Crystal record: H2HfMoO6 (R-3)

H2HfMoO6 was modelled from H2HfWO6 (R-3; itself made from LiNbO3 by substitution) by replacing W by Mo.

Structure relaxed by PBE in the program VASP. Also run on that structure: G0W0@PBEsol (VASP). Relaxed separately: the machine-learned potential PET-MAD-S 1.6.

Computing times, on virtual CPUs of a shared server
Method | k-points | One run
PBE (VASP) | 7×7×7 | not given
HSE06@PBE (GPAW) | 4×4×4 | 2.6 min on 4 CPUs
G0W0@PBEsol (VASP) | 3×3×3 | not given
PET-MAD-S 1.6 | n/a | under 1 s on 1 CPU
One run is the wall time to compute the 10-atom cell from scratch, at fixed geometry with those k-points, plus any analysis of its bands, orbitals and charges, which differs between methods.

A machine-learned potential finds that this structure, once disturbed, distorts and gains at least 261 meV per atom. The G0W0@PBEsol k-mesh misses a band edge, which was reached by a step of 0.31 eV along the PBE bands.

The crystal is trigonal (R-3). Its primitive cell in POSCAR format:
H2HfMoO6
1.0
2.3426 1.3525 4.8234
-2.3426 1.3525 4.8234
0 -2.705 4.8234
H O Hf Mo
2 6 1 1
Direct
0.2441 0.2441 0.2441
0.7559 0.7559 0.7559
0.7376 0.074 0.4518
0.4518 0.7376 0.074
0.2624 0.926 0.5482
0.926 0.5482 0.2624
0.5482 0.2624 0.926
0.074 0.4518 0.7376
0 0 0
0.5 0.5 0.5

Band gap (eV): PBE gives 1.52, G0W0@PBEsol gives 2.48
Formation energy (eV/atom): PBE gives −1.825
Volume per atom (Å³): PBE gives 9.17, PET-MAD-S 1.6 gives 8.98
Highest TO phonon at Γ (cm⁻¹): PBE gives 1269, PET-MAD-S 1.6 gives 1310

In PBE the gap is indirect; the valence edge is mainly O p; the conduction edge is mainly Mo d. The hybrid HSE06@PBE in the program GPAW disagrees on the band gap, giving 3.16 eV.

At 0 K, PBE finds it unstable, with imaginary vibration at the zone centre (down to 1486i cm⁻¹).